Crystal record: Lu4Zr3O12 (P1)

The starting structure is a guess, made by putting other elements into another crystal's structure, and relaxing or resizing it with learned potentials.

Method
Our DFT code relaxed the cell in HSE06, with our DFT code's soft PAW datasets, plane waves to 420 eV, Gaussian smearing of 0.02 eV. A copy was also relaxed with the machine-learned potential MACE-MPA-0 and PBEsol (our DFT code).

Computing times, on virtual CPUs of a shared Intel Xeon server
Method | k-points | One run
HSE06 (our DFT code) | 4×4×4 | 4.4 min on 4 CPUs
HSE06 (VASP) | 2×2×2 | not given
PBEsol (our DFT code) | 4×4×4 | 1.9 min on 2 CPUs
r2SCAN (our DFT code) | 4×4×4 | 2.5 min on 2 CPUs
TM (VASP) | 4×4×4 | not given
r2SCAN+D3(BJ)-ATM (our DFT code) | 4×4×4 | 1.9 min on 2 CPUs
LC-ωPBE+SOC (our DFT code) | 2×2×2 | 7.1 min on 4 CPUs
MACE-MPA-0 | n/a | under 1 s on 1 CPU
One run is the wall time to compute the 19-atom cell from scratch, at fixed geometry with those k-points, plus any analysis of its bands, orbitals and charges, which differs between methods. Semilocal runs correct the energies, forces and stresses of HSE06 (VASP) for a coarse k-mesh, and a single run's time leaves them out.

Properties
Formation energy (eV/atom): HSE06 gives −3.666, MACE-MPA-0 gives −3.724, PBEsol gives −3.585
Mean static permittivity: PBEsol gives 21.5
Bulk modulus (GPa): MACE-MPA-0 gives 175, PBEsol gives 184
Long-wavelength refractive index: PBEsol gives 2.17
Shear modulus (GPa): MACE-MPA-0 gives 77, PBEsol gives 79

Experiment
A sample of this composition has been made, with a cell that fits R-3 (quoted by Red'ko and Lopato, 1991).

Stability
At 0 K, PBEsol finds no imaginary vibration at the zone centre.

Structure
The crystal is triclinic (P1). Its primitive cell in POSCAR format:
Lu4Zr3O12
1.0
6.2968 -0.0014 -0.002
-1.0236 6.2341 -0.0034
-1.0546 -1.1803 6.125
O Zr Lu
12 3 4
Direct
0.0742 0.5955 0.9012
0.2149 0.2563 0.2949
0.3169 0.7647 0.5454
0.3371 0.006 0.9365
0.4487 0.371 0.7635
0.4698 0.6315 0.1738
0.5715 0.1233 0.4617
0.7133 0.7533 0.8041
0.8168 0.5031 0.443
0.8173 0.2757 0.0258
0.9759 0.1264 0.6784
0.9831 0.8718 0.2962
0.2515 0.0809 0.549
0.3923 0.6916 0.86
0.7812 0.3854 0.7219
0.0007 0.0006 0.9999
0.0901 0.5514 0.2504
0.5341 0.2965 0.1754
0.7016 0.826 0.4694